Relaxed structures: CePtSi2

Films of CePtSi2 with (001) faces were cut to different thicknesses. Each has the bulk's composition, and bare surfaces. The in-plane lattice was held at the bulk's, and all atoms relaxed.

CePtSi2 (Cmcm), spin-polarized, relaxed in PBE (VASP):
{"group": "Cmcm", "cell": {"a": 4.268, "b": 16.701, "c": 4.237}, "sites": [["Ce", "4c", 0, 0.3967, 0.75], ["Pt", "4c", 0, 0.1789, 0.75], ["Si", "4c", 0, 0.0347, 0.75], ["Si", "4c", 0, 0.2509, 0.25]]}

The (001) surface of CePtSi2 (Cmcm), 4.2 Å film, spin-polarized, relaxed in PBE (VASP):
8
Lattice="8.6187 0 0 -1.0566 4.1348 0 0 0 15.1183" pbc="T T F"
Si 3.552 3.11 6.384
Si 0.557 0.142 6.537
Pt 2.923 0.747 6.541
Ce 6.375 1.629 6.644
Ce 1.187 2.506 8.474
Pt 4.639 3.388 8.578
Si 7.005 3.993 8.581
Si 4.01 1.025 8.734

The (001) surface of CePtSi2 (Cmcm), 6.4 Å film, spin-polarized, relaxed in PBE (VASP):
12
Lattice="8.6187 0 0 -1.0566 4.1348 0 0 0 17.2366" pbc="T T F"
Si 3.538 3.107 6.375
Ce 6.379 1.63 6.55
Si 0.533 0.136 6.551
Pt 2.91 0.744 6.584
Si 4.113 1.051 8.618
Ce 1.116 2.488 8.618
Pt 4.669 3.396 8.618
Si 7.01 3.994 8.618
Si 0.533 0.136 10.686
Pt 2.91 0.744 10.653
Ce 6.379 1.63 10.687
Si 3.538 3.107 10.862

The (001) surface of CePtSi2 (Cmcm), 8.5 Å film, spin-polarized, relaxed in PBE (VASP):
16
Lattice="8.6187 0 0 -1.0566 4.1348 0 0 0 19.3549" pbc="T T F"
Si 3.559 3.112 6.377
Pt 2.911 0.744 6.542
Si 0.531 0.136 6.586
Ce 6.36 1.625 6.595
Si 4.074 1.041 8.598
Ce 1.143 2.494 8.558
Pt 4.665 3.394 8.649
Si 6.996 3.99 8.643
Si 0.567 0.145 10.712
Pt 2.897 0.74 10.706
Ce 6.419 1.64 10.797
Si 3.488 3.094 10.757
Ce 1.202 2.51 12.76
Pt 4.651 3.391 12.813
Si 7.031 3.999 12.769
Si 4.003 1.023 12.978
